Relaxed structures: InGaZnO4

In InGaZnO4, one Ga atom in 4 was replaced by Ge, Sn or Hg. All runs used one cell of 28 atoms, in which the atoms and the lattice relaxed.

Ge substituting for Ga in InGaZnO4 (R3m), 1 in 4, relaxed in r2SCAN:
{"group": "R3m", "cell": {"a": 6.661, "c": 25.761}, "sites": [["Ga", "9b", 0.1679, 0.3358, 0.5464], ["Ge", "3a", 0, 0, 0.213], ["In", "3a", 0, 0, 0.9962], ["In", "9b", 0.1675, 0.335, 0.331], ["O", "3a", 0, 0, 0.1383], ["O", "3a", 0, 0, 0.2867], ["O", "3a", 0, 0, 0.7056], ["O", "3a", 0, 0, 0.8787], ["O", "9b", 0.0001, 0.5, 0.7044], ["O", "9b", 0.0027, 0.5013, 0.1373], ["O", "9b", 0.0032, 0.5016, 0.288], ["O", "9b", 0.0132, 0.5066, 0.8788], ["Zn", "3a", 0, 0, 0.782], ["Zn", "9b", 0.1678, 0.3357, 0.1139]]}

Ge substituting for Ga in InGaZnO4 (R3m), 1 in 4, relaxed in r2SCAN+rVV10:
{"group": "R3m", "cell": {"a": 6.641, "c": 25.7}, "sites": [["Ga", "9b", 0.0023, 0.5012, 0.787], ["Ge", "3a", 0, 0, 0.787], ["In", "3a", 0, 0, 0.0038], ["In", "9b", 0.0017, 0.5008, 0.0023], ["O", "3a", 0, 0, 0.1212], ["O", "3a", 0, 0, 0.2944], ["O", "3a", 0, 0, 0.7133], ["O", "3a", 0, 0, 0.8617], ["O", "9b", 0.1668, 0.3336, 0.6289], ["O", "9b", 0.168, 0.3359, 0.1961], ["O", "9b", 0.1683, 0.3367, 0.0453], ["O", "9b", 0.1732, 0.3464, 0.4545], ["Zn", "3a", 0, 0, 0.218], ["Zn", "9b", 0.0022, 0.5011, 0.2194]]}

Sn substituting for Ga in InGaZnO4 (R3m), 1 in 4, relaxed in r2SCAN:
{"group": "R3m", "cell": {"a": 6.714, "c": 25.988}, "sites": [["Ga", "9b", 0.0031, 0.5015, 0.7866], ["In", "3a", 0, 0, 0.0029], ["In", "9b", 0.0035, 0.5017, 0.0015], ["O", "3a", 0, 0, 0.1212], ["O", "3a", 0, 0, 0.2945], ["O", "3a", 0, 0, 0.7092], ["O", "3a", 0, 0, 0.867], ["O", "9b", 0.0001, 0.5001, 0.711], ["O", "9b", 0.0006, 0.5003, 0.8634], ["O", "9b", 0.0006, 0.5003, 0.2957], ["O", "9b", 0.0137, 0.5068, 0.1213], ["Sn", "3a", 0, 0, 0.7877], ["Zn", "3a", 0, 0, 0.2181], ["Zn", "9b", 0.0086, 0.5043, 0.2203]]}

Sn substituting for Ga in InGaZnO4 (R3m), 1 in 4, relaxed in LDA:
{"group": "R3m", "cell": {"a": 6.649, "c": 25.694}, "sites": [["Ga", "9b", 0.0033, 0.5017, 0.7867], ["In", "3a", 0, 0, 0.0026], ["In", "9b", 0.0035, 0.5017, 0.0012], ["O", "3a", 0, 0, 0.1215], ["O", "3a", 0, 0, 0.2942], ["O", "3a", 0, 0, 0.7088], ["O", "3a", 0, 0, 0.8678], ["O", "9b", 0.0003, 0.5001, 0.7108], ["O", "9b", 0.0006, 0.5003, 0.2954], ["O", "9b", 0.0008, 0.5004, 0.8638], ["O", "9b", 0.0148, 0.5074, 0.1216], ["Sn", "3a", 0, 0, 0.7879], ["Zn", "3a", 0, 0, 0.2181], ["Zn", "9b", 0.0087, 0.5043, 0.2202]]}

Sn substituting for Ga in InGaZnO4 (R3m), 1 in 4, relaxed in r2SCAN+rVV10:
{"group": "R3m", "cell": {"a": 6.696, "c": 25.912}, "sites": [["Ga", "9b", 0.1683, 0.3365, 0.5467], ["In", "3a", 0, 0, 0.9971], ["In", "9b", 0.1684, 0.3368, 0.3318], ["O", "3a", 0, 0, 0.1328], ["O", "3a", 0, 0, 0.2908], ["O", "3a", 0, 0, 0.7056], ["O", "3a", 0, 0, 0.8789], ["O", "9b", 0.1667, 0.3334, 0.6224], ["O", "9b", 0.167, 0.334, 0.0376], ["O", "9b", 0.167, 0.3341, 0.4699], ["O", "9b", 0.1736, 0.3472, 0.212], ["Sn", "3a", 0, 0, 0.2122], ["Zn", "3a", 0, 0, 0.7819], ["Zn", "9b", 0.171, 0.342, 0.1131]]}

Hg substituting for Ga in InGaZnO4 (R3m), 1 in 4, spin-polarized, relaxed in r2SCAN:
{"group": "R3m", "cell": {"a": 6.737, "c": 25.772}, "sites": [["Ga", "9b", 0.0022, 0.5011, 0.7866], ["Hg", "3a", 0, 0, 0.7876], ["In", "3a", 0, 0, 0.0018], ["In", "9b", 0.0036, 0.5018, 0.0016], ["O", "3a", 0, 0, 0.1209], ["O", "3a", 0, 0, 0.2955], ["O", "3a", 0, 0, 0.7059], ["O", "3a", 0, 0, 0.8709], ["O", "9b", 0.0013, 0.5007, 0.295], ["O", "9b", 0.0033, 0.5016, 0.71], ["O", "9b", 0.0059, 0.5029, 0.8649], ["O", "9b", 0.0359, 0.5179, 0.1232], ["Zn", "3a", 0, 0, 0.2185], ["Zn", "9b", 0.0104, 0.5052, 0.2183]]}

Hg substituting for Ga in InGaZnO4 (R3m), 1 in 4, spin-polarized, relaxed in LDA:
{"group": "R3m", "cell": {"a": 6.673, "c": 25.432}, "sites": [["Ga", "9b", 0.1679, 0.3358, 0.5466], ["Hg", "3a", 0, 0, 0.2128], ["In", "3a", 0, 0, 0.9984], ["In", "9b", 0.1685, 0.337, 0.3322], ["O", "3a", 0, 0, 0.1295], ["O", "3a", 0, 0, 0.2941], ["O", "3a", 0, 0, 0.7048], ["O", "3a", 0, 0, 0.879], ["O", "9b", 0.1673, 0.3345, 0.0386], ["O", "9b", 0.1681, 0.3361, 0.6234], ["O", "9b", 0.1699, 0.3397, 0.4679], ["O", "9b", 0.1844, 0.3688, 0.2091], ["Zn", "3a", 0, 0, 0.7816], ["Zn", "9b", 0.1712, 0.3423, 0.1154]]}

Hg substituting for Ga in InGaZnO4 (R3m), 1 in 4, spin-polarized, relaxed in r2SCAN+rVV10:
{"group": "R3m", "cell": {"a": 6.72, "c": 25.683}, "sites": [["Ga", "9b", 0.1679, 0.3359, 0.5467], ["Hg", "3a", 0, 0, 0.2123], ["In", "3a", 0, 0, 0.9984], ["In", "9b", 0.1685, 0.3369, 0.3317], ["O", "3a", 0, 0, 0.1289], ["O", "3a", 0, 0, 0.294], ["O", "3a", 0, 0, 0.7045], ["O", "3a", 0, 0, 0.8791], ["O", "9b", 0.1674, 0.3348, 0.0383], ["O", "9b", 0.1684, 0.3367, 0.6234], ["O", "9b", 0.1697, 0.3394, 0.4684], ["O", "9b", 0.1846, 0.3692, 0.2101], ["Zn", "3a", 0, 0, 0.7814], ["Zn", "9b", 0.1719, 0.3438, 0.1151]]}
